Relaxed structures: LiOH

A uniaxial stress strained LiOH along [100]. Positive strain is tensile. The atoms and the rest of the lattice relaxed, so that the only stress is the imposed one.

LiOH (P4/nmm), relaxed in PBE+D3 (CP2K):
{"group": "P4/nmm", "origin": 2, "cell": {"a": 3.569, "c": 3.973}, "sites": [["H", "2c", 0.25, 0.25, 0.4525], ["Li", "2a", 0.25, 0.75, 0], ["O", "2c", 0.25, 0.25, 0.207]]}

LiOH (P4/nmm), -1.5% uniaxial strain along [100], relaxed in PBE+D3(BJ) (VASP):
{"group": "Pmmn", "origin": 2, "cell": {"a": 3.454, "b": 3.513, "c": 4.092}, "sites": [["H", "2b", 0.25, 0.75, 0.5547], ["Li", "2a", 0.25, 0.25, 0.996], ["O", "2b", 0.25, 0.75, 0.7916]]}

LiOH (P4/nmm), -1.5% uniaxial strain along [100], relaxed in PBE+D3 (CP2K):
{"group": "Pmmn", "origin": 2, "cell": {"a": 3.516, "b": 3.576, "c": 4.005}, "sites": [["H", "2b", 0.25, 0.75, 0.5485], ["Li", "2a", 0.25, 0.25, 0.9959], ["O", "2b", 0.25, 0.75, 0.792]]}

LiOH (P4/nmm), -0.75% uniaxial strain along [100], relaxed in PBE+D3(BJ) (VASP):
{"group": "Pmmn", "origin": 2, "cell": {"a": 3.48, "b": 3.51, "c": 4.078}, "sites": [["H", "2b", 0.25, 0.75, 0.5544], ["Li", "2a", 0.25, 0.25, 0.998], ["O", "2b", 0.25, 0.75, 0.7921]]}

LiOH (P4/nmm), -0.75% uniaxial strain along [100], relaxed in PBE+D3 (CP2K):
{"group": "Pmmn", "origin": 2, "cell": {"a": 3.542, "b": 3.573, "c": 3.989}, "sites": [["H", "2b", 0.25, 0.75, 0.5481], ["Li", "2a", 0.25, 0.25, 0.9979], ["O", "2b", 0.25, 0.75, 0.7926]]}

LiOH (P4/nmm), +0.75% uniaxial strain along [100], relaxed in PBE+D3(BJ) (VASP):
{"group": "Pmmn", "origin": 2, "cell": {"a": 3.503, "b": 3.533, "c": 4.049}, "sites": [["H", "2b", 0.25, 0.75, 0.5538], ["Li", "2a", 0.25, 0.25, 0.9981], ["O", "2b", 0.25, 0.75, 0.7932]]}

LiOH (P4/nmm), +0.75% uniaxial strain along [100], relaxed in PBE+D3 (CP2K):
{"group": "Pmmn", "origin": 2, "cell": {"a": 3.566, "b": 3.596, "c": 3.954}, "sites": [["H", "2b", 0.25, 0.75, 0.5468], ["Li", "2a", 0.25, 0.25, 0.9981], ["O", "2b", 0.25, 0.75, 0.7935]]}

LiOH (P4/nmm), +1.5% uniaxial strain along [100], relaxed in PBE+D3(BJ) (VASP) (doubtful):
{"group": "Pmmn", "origin": 2, "cell": {"a": 3.5, "b": 3.559, "c": 4.034}, "sites": [["H", "2b", 0.25, 0.75, 0.5534], ["Li", "2a", 0.25, 0.25, 0.9962], ["O", "2b", 0.25, 0.75, 0.7938]]}

LiOH (P4/nmm), +1.5% uniaxial strain along [100], relaxed in PBE+D3 (CP2K):
{"group": "Pmmn", "origin": 2, "cell": {"a": 3.564, "b": 3.623, "c": 3.936}, "sites": [["H", "2b", 0.25, 0.75, 0.5462], ["Li", "2a", 0.25, 0.25, 0.9962], ["O", "2b", 0.25, 0.75, 0.794]]}

LiOH (P4/nmm), +1.5% uniaxial strain along [100], other dimensions held, relaxed in PBE+D3(BJ) (VASP):
{"group": "Pmmn", "origin": 2, "cell": {"a": 3.506, "b": 3.559, "c": 4.064}, "sites": [["H", "2b", 0.25, 0.75, 0.5563], ["Li", "2a", 0.25, 0.25, 0.9968], ["O", "2b", 0.25, 0.75, 0.7949]]}

LiOH (P4/nmm), +1.5% uniaxial strain along [100], other dimensions held, relaxed in PBE+D3 (CP2K):
{"group": "Pmmn", "origin": 2, "cell": {"a": 3.569, "b": 3.623, "c": 3.973}, "sites": [["H", "2b", 0.25, 0.75, 0.5496], ["Li", "2a", 0.25, 0.25, 0.9966], ["O", "2b", 0.25, 0.75, 0.7951]]}
